Relaxed structures: ScHO2

The amount of N in ScHO2 was varied, by putting it in place of one O atom (3-fold site) in cells of 32, 16 and 8 atoms. In each cell the atoms and the lattice relaxed.

N substituting for O (3-fold site) in ScHO2 (Cmc21), 6.25% N, spin-polarized, relaxed in r2SCAN+D3(BJ) (VASP) (doubtful: the cells may differ in a second way, such as a distortion that only some of them made, so their differences needn't come from the stated change):
32
Lattice="-6.4876 0.0266 4.0348 -6.4928 0.0164 -4.0432 -1.5987 -6.4231 4.0298" pbc="T T T"
H -6.482 -0.168 -3.751
O -6.484 -0.856 -3.033
O -8.118 -2.709 -1.01
H -3.248 -0.208 0.191
H -6.474 -0.166 0.287
O -3.239 -0.915 0.89
O -9.731 -3.678 1.007
O -3.23 -3.668 1.014
O -6.492 -3.641 1.014
Sc -4.867 -2.258 1.008
Sc -11.304 -2.172 1.005
Sc -8.14 -2.175 1.014
Sc -1.604 -2.242 1.014
O -6.463 -0.854 1.004
O -9.718 -0.903 1.084
H -4.863 -6.234 2.227
H -11.457 -6.375 2.318
H -8.115 -6.193 2.288
O -8.134 -5.515 3.016
O -4.868 -5.533 2.959
Sc -6.466 -4.157 3.031
Sc -3.249 -4.176 3.034
Sc -13.013 -4.061 3.031
Sc -9.674 -4.068 3.031
O -11.35 -2.759 3.021
O -8.104 -2.736 3.03
O -4.849 -2.74 3.028
N -11.395 -5.71 3.118
H -11.08 -6.3 3.953
O -6.49 -3.648 5.047
H -8.081 -6.189 6.328
O -8.089 -5.508 7.053

N substituting for O (3-fold site) in ScHO2 (Cmc21), 6.25% N, spin-polarized, relaxed in rev-vdW-DF2 (VASP) (doubtful: the cells may differ in a second way, such as a distortion that only some of them made, so their differences needn't come from the stated change):
32
Lattice="-6.5128 0.0116 4.0421 -6.5118 -0.0178 -4.0402 -1.6318 -6.465 4.018" pbc="T T T"
H -6.524 -0.215 -3.766
O -6.532 -0.913 -3.039
O -8.165 -2.782 -1.014
H -3.27 -0.22 0.204
H -6.512 -0.196 0.271
O -3.272 -0.953 0.894
O -9.782 -3.73 1.004
O -6.533 -3.688 1.01
O -3.26 -3.705 1.007
Sc -4.9 -2.291 1
Sc -1.635 -2.276 1.011
Sc -11.384 -2.249 1.002
Sc -8.174 -2.245 1.001
O -6.517 -0.897 0.994
O -9.784 -0.955 1.095
H -4.91 -6.284 2.225
H -8.159 -6.261 2.267
H -11.429 -6.423 2.359
O -8.16 -5.571 3.002
O -4.899 -5.574 2.959
Sc -13.062 -4.17 3.041
Sc -6.507 -4.202 3.031
Sc -3.277 -4.206 3.027
Sc -9.732 -4.139 3.028
O -11.414 -2.819 3.019
O -8.152 -2.783 3.024
O -4.893 -2.781 3.022
N -11.42 -5.731 3.145
H -11.046 -6.258 3.982
O -6.53 -3.695 5.048
H -8.146 -6.255 6.312
O -8.153 -5.562 7.044

N substituting for O (3-fold site) in ScHO2 (Cmc21), 12.5% N, spin-polarized, relaxed in r2SCAN+D3(BJ) (VASP):
16
Lattice="-3.2755 0.1166 4.0267 3.2875 -0.0122 4.0386 1.5129 6.5129 0.0857" pbc="T T T"
H 1.698 6.341 0.441
O 1.625 5.607 1.09
H -0.063 0.291 2.349
O -0.1 0.999 3.034
O -0.068 3.785 3.044
Sc -1.697 2.405 3.07
Sc 1.541 2.354 3.067
O 3.237 3.689 3.053
H 1.575 6.363 4.353
O 1.622 5.585 4.963
O -1.708 2.946 5.071
O 1.567 2.859 5.08
Sc -0.036 4.302 5.066
Sc 3.231 4.253 5.056
H -0.11 0.134 6.417
N -0.119 0.985 6.998

N substituting for O (3-fold site) in ScHO2 (Cmc21), 12.5% N, spin-polarized, relaxed in rev-vdW-DF2 (VASP):
16
Lattice="-3.2812 0.1102 4.0339 3.2931 0.0116 4.045 1.546 6.5383 0.0995" pbc="T T T"
H 1.699 6.375 0.424
O 1.631 5.632 1.093
H -0.049 0.299 2.333
O -0.073 1.003 3.041
Sc -1.682 2.406 3.096
Sc 1.566 2.368 3.091
O 3.254 3.717 3.075
O -0.054 3.798 3.064
H 1.594 6.394 4.357
O 1.63 5.613 4.99
O 1.585 2.879 5.107
O -1.693 2.953 5.098
Sc -0.024 4.321 5.089
Sc 3.248 4.285 5.082
H -0.084 0.184 6.393
N -0.089 1.007 7.033

N substituting for O (3-fold site) in ScHO2 (Cmc21), 25% N, spin-polarized, relaxed in r2SCAN+D3(BJ) (VASP):
8
Lattice="3.3207 0 0 0 0.1033 4.0291 1.6603 -6.7482 -0.1595" pbc="T T T"
H 3.321 -0.208 0.36
O 3.321 -3.764 0.922
Sc 1.66 -2.369 0.885
O 3.321 -1.047 0.856
H 1.66 -6.52 2.254
N 1.66 -5.658 2.813
O 1.66 -2.842 2.91
Sc 3.321 -4.212 2.952

N substituting for O (3-fold site) in ScHO2 (Cmc21), 25% N, spin-polarized, relaxed in rev-vdW-DF2 (VASP):
8
Lattice="3.2835 0 0 0 0.124 4.0427 1.6417 -6.7643 -0.1943" pbc="T T T"
H 3.283 -0.208 0.284
O 3.283 -3.777 0.937
Sc 1.642 -2.367 0.895
O 3.283 -1.035 0.851
H 1.642 -6.473 2.151
N 1.642 -5.69 2.837
O 1.642 -2.841 2.929
Sc 3.283 -4.216 2.977
